Relaxed structures: HfNbSe3Te

In HfNbSe3Te, a fraction x of the Hf atoms was replaced by Zr. Every composition used one cell of 12 atoms with 2 of these sites, and the atoms and the lattice relaxed.

HfNbSe3Te (Pm), relaxed in BEEF-vdW (VASP):
{"group": "Pm", "cell": {"a": 6.383, "b": 3.676, "c": 13.437, "beta": 90.17}, "sites": [["Hf", "1b", 0.4994, 0.5, 0.9963], ["Hf", "1b", 0.5008, 0.5, 0.5152], ["Nb", "1a", 0.0025, 0, 0.5092], ["Nb", "1a", 0.9993, 0, 0.9967], ["Se", "1a", 0.3274, 0, 0.8762], ["Se", "1a", 0.6713, 0, 0.1169], ["Se", "1a", 0.6734, 0, 0.6301], ["Se", "1b", 0.161, 0.5, 0.6277], ["Se", "1b", 0.1623, 0.5, 0.1161], ["Se", "1b", 0.8373, 0.5, 0.8772], ["Te", "1a", 0.3311, 0, 0.3686], ["Te", "1b", 0.8341, 0.5, 0.3697]]}

HfZrNb2Se6Te2 (Pm), relaxed in rVV10 (our DFT code):
{"group": "Pm", "cell": {"a": 6.43, "b": 3.706, "c": 12.786, "beta": 90.12}, "sites": [["Hf", "1b", 0.5004, 0.5, 0.5178], ["Nb", "1a", 0.0019, 0, 0.5117], ["Nb", "1a", 0.9997, 0, 0.9947], ["Se", "1a", 0.3251, 0, 0.8661], ["Se", "1a", 0.6732, 0, 0.6391], ["Se", "1a", 0.6739, 0, 0.1226], ["Se", "1b", 0.1598, 0.5, 0.1213], ["Se", "1b", 0.1607, 0.5, 0.6366], ["Se", "1b", 0.8404, 0.5, 0.8679], ["Te", "1a", 0.331, 0, 0.3636], ["Te", "1b", 0.8343, 0.5, 0.3646], ["Zr", "1b", 0.4997, 0.5, 0.9942]]}

HfZrNb2Se6Te2 (Pm), relaxed in BEEF-vdW (VASP):
{"group": "Pm", "cell": {"a": 6.39, "b": 3.683, "c": 13.387, "beta": 90.15}, "sites": [["Hf", "1b", 0.5006, 0.5, 0.5153], ["Nb", "1a", 0.0023, 0, 0.5092], ["Nb", "1a", 0.9995, 0, 0.9967], ["Se", "1a", 0.3248, 0, 0.8744], ["Se", "1a", 0.6731, 0, 0.6305], ["Se", "1a", 0.6742, 0, 0.1186], ["Se", "1b", 0.1595, 0.5, 0.1171], ["Se", "1b", 0.1607, 0.5, 0.6281], ["Se", "1b", 0.8405, 0.5, 0.8761], ["Te", "1a", 0.3311, 0, 0.3684], ["Te", "1b", 0.8342, 0.5, 0.3694], ["Zr", "1b", 0.4996, 0.5, 0.9963]]}

ZrNbSe3Te (Pm), relaxed in rVV10 (our DFT code):
{"group": "Pm", "cell": {"a": 6.435, "b": 3.71, "c": 12.786, "beta": 90.1}, "sites": [["Nb", "1a", 0.0009, 0, 0.5122], ["Nb", "1a", 0.9998, 0, 0.9946], ["Se", "1a", 0.3252, 0, 0.8661], ["Se", "1a", 0.674, 0, 0.1224], ["Se", "1a", 0.6759, 0, 0.6406], ["Se", "1b", 0.1577, 0.5, 0.6373], ["Se", "1b", 0.1599, 0.5, 0.121], ["Se", "1b", 0.8406, 0.5, 0.8679], ["Te", "1a", 0.3294, 0, 0.3624], ["Te", "1b", 0.8361, 0.5, 0.364], ["Zr", "1b", 0.4998, 0.5, 0.9941], ["Zr", "1b", 0.5006, 0.5, 0.5176]]}

ZrNbSe3Te (Pm), relaxed in BEEF-vdW (VASP):
{"group": "Pm", "cell": {"a": 6.396, "b": 3.688, "c": 13.35, "beta": 90.14}, "sites": [["Nb", "1a", 0.0012, 0, 0.5104], ["Nb", "1a", 0.9997, 0, 0.996], ["Se", "1a", 0.3249, 0, 0.8735], ["Se", "1a", 0.6744, 0, 0.1182], ["Se", "1a", 0.6762, 0, 0.633], ["Se", "1b", 0.1575, 0.5, 0.6296], ["Se", "1b", 0.1595, 0.5, 0.1166], ["Se", "1b", 0.8406, 0.5, 0.8751], ["Te", "1a", 0.3291, 0, 0.3674], ["Te", "1b", 0.8363, 0.5, 0.369], ["Zr", "1b", 0.4997, 0.5, 0.9957], ["Zr", "1b", 0.5009, 0.5, 0.5156]]}
